Relaxed structures: Fe8Co

Films of Fe8Co were cut with (100) or (110) faces. Each has the bulk's composition, and bare surfaces. The in-plane lattice was held at the bulk's, and all atoms relaxed.

The (100) surface of Fe8Co (I4/mmm), 8.4 Å film, spin-polarized, relaxed in r2SCAN:
18
Lattice="8.5664 0 0 0 2.8529 0 0 0 19.9915" pbc="T T F"
Fe 0 0 6.447
Fe 2.856 0 6.49
Fe 5.71 0 6.49
Fe 1.429 1.426 7.818
Co 4.283 1.426 7.816
Fe 7.138 1.426 7.818
Fe 0 0 9.273
Fe 2.868 0 9.268
Fe 5.698 0 9.268
Fe 1.415 1.426 10.723
Fe 4.283 1.426 10.718
Fe 7.152 1.426 10.723
Co 0 0 12.176
Fe 2.855 0 12.174
Fe 5.712 0 12.174
Fe 1.427 1.426 13.502
Fe 4.283 1.426 13.544
Fe 7.139 1.426 13.502

The (100) surface of Fe8Co (I4/mmm), 8.4 Å film, spin-polarized, relaxed in PBEsol:
18
Lattice="8.3948 0 0 0 2.7916 0 0 0 19.9915" pbc="T T F"
Fe 0 0 6.492
Fe 2.809 0 6.508
Fe 5.586 0 6.508
Fe 1.401 1.396 7.866
Co 4.197 1.396 7.861
Fe 6.994 1.396 7.866
Fe 0 0 9.291
Fe 2.802 0 9.293
Fe 5.593 0 9.293
Fe 1.396 1.396 10.699
Fe 4.197 1.396 10.7
Fe 6.999 1.396 10.699
Co 0 0 12.13
Fe 2.797 0 12.126
Fe 5.598 0 12.126
Fe 1.388 1.396 13.483
Fe 4.197 1.396 13.499
Fe 7.007 1.396 13.483

The (110) surface of Fe8Co (I4/mmm), 11.9 Å film, spin-polarized, relaxed in r2SCAN:
18
Lattice="6.223 -0.0021 0 -0.653 2.7772 0 0 0 22.8961" pbc="T T F"
Fe 3.927 0.923 6.396
Fe 1.643 1.852 6.396
Fe 0 0 6.482
Fe 1.945 0.457 8.412
Co -0.327 1.389 8.432
Fe 3.625 2.318 8.412
Fe 0 0 10.425
Fe 3.925 0.923 10.442
Fe 1.645 1.852 10.442
Fe 1.971 0.464 12.454
Fe -0.327 1.389 12.471
Fe 3.599 2.312 12.454
Co 0 0 14.464
Fe 3.952 0.929 14.485
Fe 1.618 1.846 14.485
Fe -0.327 1.389 16.414
Fe 1.97 0.463 16.5
Fe 3.6 2.312 16.5

The (110) surface of Fe8Co (I4/mmm), 11.9 Å film, spin-polarized, relaxed in PBEsol:
18
Lattice="6.0979 0 0 -0.639 2.7175 0 0 0 22.8961" pbc="T T F"
Fe 0 0 6.517
Fe 3.849 0.905 6.521
Fe 1.61 1.812 6.521
Fe 1.916 0.451 8.478
Co -0.319 1.359 8.47
Fe 3.543 2.267 8.478
Fe 0 0 10.455
Fe 3.852 0.906 10.465
Fe 1.607 1.812 10.465
Fe 1.927 0.453 12.431
Fe -0.319 1.359 12.441
Fe 3.532 2.264 12.431
Co 0 0 14.426
Fe 3.862 0.908 14.418
Fe 1.597 1.809 14.418
Fe 1.93 0.454 16.375
Fe -0.319 1.359 16.379
Fe 3.529 2.264 16.375
